Orthorhombic PrNiIn4 from first principles

The starting structure is Materials Project mp-1102576.

VASP relaxed the atoms and the lattice in PBE, with PBE PAW potentials (Ni_pv, In_d, Pr_3), a 520 eV cutoff, Gaussian smearing of 0.1 eV and 6×4×6 k-points along the computed cell's own vectors. The spins are collinear and spin–orbit coupling is left out, so no moment has an orbital part. An atom's moment is the part within a sphere round it, so the atoms' moments needn't add up to the cell's.

Computing times, on virtual CPUs of a shared Intel Xeon server
Method | k-points | Work | Runs | Total CPU time
PBE (VASP) | 6×4×6 | 1 cell of 12 atoms, relaxed | 6 | 8.4 h
A total includes any relaxation, mostly from another method's geometry, and further runs for band edges, spin states, other properties or references, whose cells and meshes can differ.

The 4f electrons of Pr are frozen in the core, as in Pr³⁺, so no computed moment includes theirs. By Hund's rules the free ion has 3.2 μB, from spin and orbit together, and a crystal's field can lower that. The PBE formation energy is against the pure elements, each relaxed by the same method, and has no fitted corrections. In a test on known compounds, such values lay typically 0.05 eV per atom from measured enthalpies, and over 0.18 in one case of ten. It doesn't show whether the crystal is stable against other compounds.

The crystal is orthorhombic, Cmcm (No. 63), with a = 4.496 Å, b = 16.940 Å, c = 7.290 Å. These and the sites are of the conventional cell, and the computed one has 12 atoms.

Element | Site | Position | Spin moment in PBE, without the 4f electrons of Pr (μB)
Ni | 4c | 0, 0.2260, 1/4 | 0.00
In | 4b | 0, 1/2, 0 | 0.00
In | 4c | 0, 0.0746, 1/4 | 0.00
In | 8f | 0, 0.6886, 0.0484 | 0.00
Pr | 4c | 0, 0.1182, 3/4 | 0.00

Net spin moment of the 12-atom cell, without the 4f electrons of Pr: PBE gives 0.00 μB
Formation energy: PBE gives −0.374 eV/atom
Volume: PBE gives 23.13 Å³ per atom

In PBE the state given has no atom with a moment of 0.1 μB or more, and no gap or one of under 0.1 eV. Its spins started with sizes of 1.5 μB on Ni. The crystal was first relaxed from a start with parallel spins, and two other patterns of signs were then tried at that geometry. Both ended with much the same moments as the first. An order that wasn't tried may lie lower. The relaxation kept the symmetry of the atoms and their starting spins. Any distortions of under 0.02 Å were then averaged out.